Computed properties of Nb2WCo4Cu (Pmmm)

Nb2WCo4Cu was modelled from Nb2WCo4Ni (Pmmm; itself made from NbCo3 by substitution) by replacing Ni by Cu.

Structure relaxed by r2SCAN in the program VASP. Also run on that structure: rev-vdW-DF2 (VASP). Relaxed separately: PBEsol (GPAW) and the machine-learned potential PET-OMat-S.

Computing times, on virtual CPUs of a shared AMD EPYC server
Method | k-points | One run
r2SCAN (VASP) | 10×10×5 | not given
r2SCAN (GPAW) | 10×10×5 | 6.8 min on 8 CPUs
PBEsol (GPAW) | 10×10×5 | 2.6 min on 8 CPUs
rev-vdW-DF2 (VASP) | 10×10×5 | not given
TM (VASP) | 10×10×5 | not given
PET-OMat-S | n/a | under 1 s on 1 CPU
One run is the wall time to compute the 8-atom cell from scratch, at fixed geometry with those k-points, plus any analysis of its bands, orbitals and charges, which differs between methods.

The properties listed below are for a state with no moment on Co. The density of states is a broadened average over interpolated bands, and can be 20% or more from the value at the Fermi level itself.

Orthorhombic, Pmmm (No. 47), with a = 3.666 Å, b = 3.673 Å, c = 7.566 Å
Co 1g (0, 1/2, 1/2), 2t (1/2, 1/2, 0.262), 1d (1/2, 0, 1/2)
Cu 1e (0, 1/2, 0)
Nb 2q (0, 0, 0.270)
W 1b (1/2, 0, 0)

At 0 K, PET-OMat-S finds no imaginary vibration in a supercell of 32 atoms. In r2SCAN it is unstable against its elements.

Property | Method and value
Formation energy (eV/atom) | r2SCAN gives 0.116, PBEsol gives −0.040, PET-OMat-S gives 0.017
Volume per atom (Å³) | r2SCAN gives 12.74, PBEsol gives 12.58, PET-OMat-S gives 13.13
Bulk modulus (GPa) | PET-OMat-S gives 207
Density of states at E_F (states/eV per atom) | r2SCAN gives 0.79, PBEsol gives 0.86, rev-vdW-DF2 gives 0.89

It has no band gap in r2SCAN, and the states at the Fermi level are mainly Co d.